Relaxed structures: WAl

In WAl, every W atom was replaced by Ti, Nb or Mo. Each began in the structure of WAl, and the atoms and the lattice relaxed within its symmetry.

WAl (Cmme), unstable to distortion according to a learned potential, relaxed in r2SCAN (VASP):
{"group": "Cmme", "cell": {"a": 3.211, "b": 4.419, "c": 8.819}, "sites": [["Al", "4g", 0, 0.25, 0.8683], ["W", "4g", 0, 0.25, 0.374]]}

WAl (Cmme), unstable to distortion according to a learned potential, relaxed in PBEsol (ABINIT):
{"group": "Cmme", "cell": {"a": 3.193, "b": 4.424, "c": 8.831}, "sites": [["Al", "4g", 0, 0.25, 0.8674], ["W", "4g", 0, 0.25, 0.3755]]}

WAl (Cmme), unstable to distortion according to a learned potential, relaxed in optB86b-vdW (VASP):
{"group": "Cmme", "cell": {"a": 3.203, "b": 4.436, "c": 8.847}, "sites": [["Al", "4g", 0, 0.25, 0.8673], ["W", "4g", 0, 0.25, 0.3756]]}

TiAl (P4/nmm), relaxed in r2SCAN (VASP):
{"group": "P4/nmm", "origin": 2, "cell": {"a": 2.829, "c": 8.158}, "sites": [["Al", "2c", 0.25, 0.25, 0.1228], ["Ti", "2c", 0.25, 0.25, 0.6306]]}

TiAl (P4/nmm), relaxed in PBEsol (ABINIT):
{"group": "P4/nmm", "origin": 2, "cell": {"a": 2.809, "c": 8.201}, "sites": [["Al", "2c", 0.25, 0.25, 0.1258], ["Ti", "2c", 0.25, 0.25, 0.6265]]}

TiAl (started in P4/nmm), relaxed in optB86b-vdW (VASP):
{"group": "Cmme", "cell": {"a": 3.982, "b": 3.984, "c": 8.241}, "sites": [["Al", "4g", 0, 0.25, 0.8741], ["Ti", "4g", 0, 0.25, 0.3736]]}

NbAl (Cmme), unstable to distortion according to a learned potential, relaxed in r2SCAN (VASP):
{"group": "Cmme", "cell": {"a": 3.642, "b": 4.354, "c": 8.515}, "sites": [["Al", "4g", 0, 0.25, 0.881], ["Nb", "4g", 0, 0.25, 0.3597]]}

NbAl (Cmme), unstable to distortion according to a learned potential, relaxed in PBEsol (ABINIT) (doubtful: it relaxed to a cell whose proportions differ from the given one's by over 8%):
{"group": "Cmme", "cell": {"a": 3.438, "b": 4.474, "c": 8.707}, "sites": [["Al", "4g", 0, 0.25, 0.8776], ["Nb", "4g", 0, 0.25, 0.3669]]}

NbAl (Cmme), unstable to distortion according to a learned potential, relaxed in optB86b-vdW (VASP) (doubtful: it relaxed to a cell whose proportions differ from the given one's by over 8%):
{"group": "Cmme", "cell": {"a": 3.488, "b": 4.512, "c": 8.679}, "sites": [["Al", "4g", 0, 0.25, 0.8788], ["Nb", "4g", 0, 0.25, 0.366]]}

MoAl (Cmme), unstable to distortion according to a learned potential, relaxed in r2SCAN (VASP):
{"group": "Cmme", "cell": {"a": 3.19, "b": 4.436, "c": 8.774}, "sites": [["Al", "4g", 0, 0.25, 0.8682], ["Mo", "4g", 0, 0.25, 0.3752]]}

MoAl (Cmme), unstable to distortion according to a learned potential, relaxed in PBEsol (ABINIT):
{"group": "Cmme", "cell": {"a": 3.171, "b": 4.431, "c": 8.782}, "sites": [["Al", "4g", 0, 0.25, 0.867], ["Mo", "4g", 0, 0.25, 0.3766]]}

MoAl (Cmme), unstable to distortion according to a learned potential, relaxed in optB86b-vdW (VASP):
{"group": "Cmme", "cell": {"a": 3.187, "b": 4.447, "c": 8.798}, "sites": [["Al", "4g", 0, 0.25, 0.8672], ["Mo", "4g", 0, 0.25, 0.3763]]}

NbAl (Cmme), held on the lattice of WAl, relaxed in r2SCAN (VASP):
{"group": "Cmme", "cell": {"a": 3.211, "b": 4.419, "c": 8.817}, "sites": [["Al", "4g", 0, 0.25, 0.8806], ["Nb", "4g", 0, 0.25, 0.3649]]}

NbAl (Cmme), held on the lattice of WAl, relaxed in PBEsol (ABINIT):
{"group": "Cmme", "cell": {"a": 3.193, "b": 4.424, "c": 8.831}, "sites": [["Al", "4g", 0, 0.25, 0.8788], ["Nb", "4g", 0, 0.25, 0.3667]]}

NbAl (Cmme), held on the lattice of WAl, relaxed in optB86b-vdW (VASP):
{"group": "Cmme", "cell": {"a": 3.203, "b": 4.436, "c": 8.847}, "sites": [["Al", "4g", 0, 0.25, 0.88], ["Nb", "4g", 0, 0.25, 0.3656]]}
